Relaxed structures: RbCu2Br3

One point defect at a time was put into RbCu2Br3: Cu vacancy; Br vacancy (5-fold site); Cu interstitial. The perfect cell has 24 atoms. Its lattice was held, and the atoms relaxed.

RbCu2Br3 (Cmcm), relaxed in r2SCAN:
{"group": "Cmcm", "cell": {"a": 10.184, "b": 12.916, "c": 5.197}, "sites": [["Br", "4c", 0, 0.3935, 0.25], ["Br", "8g", 0.2106, 0.1279, 0.25], ["Cu", "8e", 0.1723, 0.5, 0], ["Rb", "4c", 0, 0.2039, 0.75]]}

RbCu2Br3 (Cmcm), relaxed in PBEsol:
{"group": "Cmcm", "cell": {"a": 10.069, "b": 12.696, "c": 5.133}, "sites": [["Br", "4c", 0, 0.3935, 0.25], ["Br", "8g", 0.211, 0.1297, 0.25], ["Cu", "8e", 0.1725, 0.5, 0], ["Rb", "4c", 0, 0.2033, 0.75]]}

A neutral Cu vacancy in RbCu2Br3 (Cmcm), 24-atom cell, spin-polarized, relaxed in r2SCAN:
23
Lattice="5.0921 -6.458 5.1969 5.0921 6.458 5.1969 -5.0921 -6.458 5.1969" pbc="T T T"
Br 2.072 -1.579 4.087
Cu 3.28 0.142 5.095
Br -3.02 -4.879 6.307
Br -0.041 -7.849 6.413
Rb -0.118 -2.735 6.472
Rb 5.286 4.011 6.548
Br 2.869 -4.864 6.558
Br 5.16 -1.385 6.557
Br 2.267 1.722 6.595
Cu 1.491 -6.458 7.795
Cu 3.457 0 7.795
Cu 6.908 0 7.795
Br 2.869 -8.052 9.033
Rb 5.286 -4.011 9.042
Br 2.267 -1.722 8.995
Br 5.16 1.385 9.034
Rb -0.118 -10.182 9.119
Br 8.143 -1.586 9.14
Br -0.041 -5.067 9.178
Cu 1.677 -6.454 10.402
Cu 6.769 -0.004 10.385
Cu 3.28 -0.142 10.496
Br 3.051 -4.872 11.648

A neutral Cu vacancy in RbCu2Br3 (Cmcm), 24-atom cell, spin-polarized, relaxed in PBEsol:
23
Lattice="5.0347 -6.348 5.1327 5.0347 6.348 5.1327 -5.0347 -6.348 5.1327" pbc="T T T"
Br 2.037 -1.55 4.057
Cu 3.28 0.105 5.105
Br -2.997 -4.798 6.209
Br -0.051 -7.72 6.326
Rb -0.127 -2.696 6.392
Br 2.826 -4.762 6.477
Br 5.093 -1.355 6.471
Br 2.261 1.744 6.521
Rb 5.253 4.001 6.463
Cu 1.462 -6.348 7.699
Cu 3.383 0 7.699
Cu 6.825 0 7.699
Br 2.826 -7.934 8.921
Rb 5.253 -4.001 8.935
Br 2.261 -1.744 8.877
Br 5.093 1.355 8.927
Rb -0.127 -10 9.007
Br 8.042 -1.585 9.019
Br -0.051 -4.976 9.072
Cu 1.663 -6.33 10.266
Cu 3.28 -0.105 10.293
Cu 6.697 -0.018 10.264
Br 3.008 -4.763 11.512

A neutral Br vacancy (5-fold site) in RbCu2Br3 (Cmcm), 24-atom cell, spin-polarized, relaxed in r2SCAN:
23
Lattice="5.0921 -6.458 5.1969 5.0921 6.458 5.1969 -5.0921 -6.458 5.1969" pbc="T T T"
Cu 3.355 -0.288 5.094
Cu 1.713 -6.378 5.188
Br 2.869 -4.6 6.314
Br 5.225 -1.377 6.437
Br 1.777 1.012 6.438
Rb 0.142 -2.334 6.483
Rb 5.234 4.124 6.51
Br 0.133 -7.835 6.555
Br -3.315 -5.446 6.554
Cu 1.701 -6.134 7.804
Cu 3.413 -0.182 7.774
Cu 6.805 0.08 7.804
Cu -1.737 -6.746 7.898
Rb 0.213 -10.214 9.095
Br 3.143 -7.659 9.095
Br -0.06 -4.918 9.095
Rb 5.113 -3.926 9.095
Br 2.33 -1.91 9.095
Br 8.019 -1.579 9.095
Br 4.901 1.407 9.095
Cu 1.701 -6.134 10.385
Cu 3.413 -0.182 10.415
Br 2.869 -4.6 11.875

A neutral Br vacancy (5-fold site) in RbCu2Br3 (Cmcm), 24-atom cell, spin-polarized, relaxed in PBEsol:
23
Lattice="5.0347 -6.348 5.1327 5.0347 6.348 5.1327 -5.0347 -6.348 5.1327" pbc="T T T"
Cu 3.346 -0.227 5.049
Cu 1.701 -6.27 5.124
Br 2.832 -4.505 6.253
Rb 0.159 -2.261 6.392
Br 5.162 -1.356 6.36
Br 1.731 0.99 6.37
Rb 5.194 4.087 6.44
Br 0.127 -7.704 6.472
Br -3.304 -5.358 6.462
Cu 1.685 -6.057 7.701
Cu 3.367 -0.184 7.683
Cu 6.736 0.078 7.708
Cu -1.688 -6.575 7.783
Rb 0.176 -10.038 8.982
Br 3.085 -7.579 8.982
Br -0.067 -4.842 8.982
Rb 5.066 -3.863 8.982
Br 2.306 -1.914 8.982
Br 7.937 -1.572 8.982
Br 4.858 1.366 8.982
Cu 1.685 -6.057 10.263
Cu 3.367 -0.184 10.281
Br 2.832 -4.505 11.711

A neutral Cu interstitial in RbCu2Br3 (Cmcm), 24-atom cell, spin-polarized, relaxed in r2SCAN:
{"group": "P-1", "cell": {"a": 9.728, "b": 9.728, "c": 9.728, "alpha": 96.81, "beta": 115.42, "gamma": 116.88}, "sites": [["Br", "2i", 0.0885, 0.8765, 0.9767], ["Br", "2i", 0.1549, 0.4203, 0.4674], ["Br", "2i", 0.1994, 0.2226, 0.8052], ["Br", "2i", 0.3227, 0.6336, 0.0609], ["Br", "2i", 0.3647, 0.882, 0.748], ["Br", "2i", 0.4023, 0.1316, 0.4687], ["Cu", "1b", 0, 0, 0.5], ["Cu", "2i", 0.1131, 0.9126, 0.7385], ["Cu", "2i", 0.2183, 0.2208, 0.4652], ["Cu", "2i", 0.338, 0.8715, 0.9852], ["Cu", "2i", 0.3445, 0.1343, 0.6963], ["Rb", "2i", 0.1221, 0.6876, 0.2716], ["Rb", "2i", 0.3996, 0.3345, 0.2015]]}

A neutral Cu interstitial in RbCu2Br3 (Cmcm), 24-atom cell, spin-polarized, relaxed in PBEsol:
{"group": "P-1", "cell": {"a": 9.591, "b": 9.591, "c": 9.591, "alpha": 97.12, "beta": 115.29, "gamma": 116.67}, "sites": [["Br", "2i", 0.0925, 0.8797, 0.9805], ["Br", "2i", 0.1507, 0.42, 0.4663], ["Br", "2i", 0.1912, 0.218, 0.8017], ["Br", "2i", 0.3277, 0.6358, 0.0547], ["Br", "2i", 0.3631, 0.8792, 0.7419], ["Br", "2i", 0.4071, 0.1344, 0.4701], ["Cu", "1b", 0, 0, 0.5], ["Cu", "2i", 0.1128, 0.9092, 0.7387], ["Cu", "2i", 0.2211, 0.223, 0.4666], ["Cu", "2i", 0.3465, 0.8805, 0.9871], ["Cu", "2i", 0.3468, 0.1336, 0.6983], ["Rb", "2i", 0.1244, 0.6865, 0.2664], ["Rb", "2i", 0.4022, 0.3371, 0.2011]]}
